Orthorhombic Si5Ge4Sn from first principles

The starting structure is that of Si (Fd-3m), with 2/5 of the Si replaced by Ge and 1/10 of the Si replaced by Sn in one ordered arrangement.

We optimised the atoms and lattice with plane-wave PBE in our DFT code, keeping the symmetry. For comparison we relaxed it with the machine-learned potential PET-OMAD-S.

Computing times, on virtual CPUs of a shared Intel Xeon (Granite Rapids) server
Method | k-points | One run
PBE (our DFT code) | 6×6×6 | 3.1 min on 1 CPU
revTPSS (VASP) | 6×6×6 | not given
PET-OMAD-S | n/a | under 1 s on 1 CPU
One run is the wall time to compute the 10-atom cell from scratch, at fixed geometry with those k-points, plus any analysis of its bands, orbitals and charges, which differs between methods.

The hardness isn't simulated, but is estimated as 0.151 times the shear modulus, by Teter's empirical rule. In tests on known covalent crystals, that was typically within 20% of the measured hardness, and at times 50% off. It leaves out the hardening of real samples by alloying, dopants and other defects.

data_Si5Ge4Sn
_symmetry_space_group_name_H-M 'Imm2'
_symmetry_Int_Tables_number 44
_cell_length_a 4.022
_cell_length_b 4.028
_cell_length_c 28.504
_cell_angle_alpha 90
_cell_angle_beta 90
_cell_angle_gamma 90
loop_
_atom_site_label
_atom_site_fract_x
_atom_site_fract_y
_atom_site_fract_z
Si1 0 0 0.904
Si2 0.5 0 0.1399
Si3 0 0.5 0.0474
Si4 0 0 0.0939
Si5 0 0 0.5012
Ge1 0.5 0 0.3558
Ge2 0 0.5 0.2545
Ge3 0 0 0.3047
Ge4 0 0.5 0.4525
Sn1 0 0 0.6961

Method | Formation energy (eV/atom) | Bulk modulus (GPa) | Vickers hardness estimate (GPa) | Shear modulus (GPa)
PBE | 0.063 | 69 | 7.3 | 49
PET-OMAD-S | 0.046 | 72 | 5.9 | 39

At 0 K, PBE finds no imaginary vibration at the zone centre. In PBE it is unstable against its elements.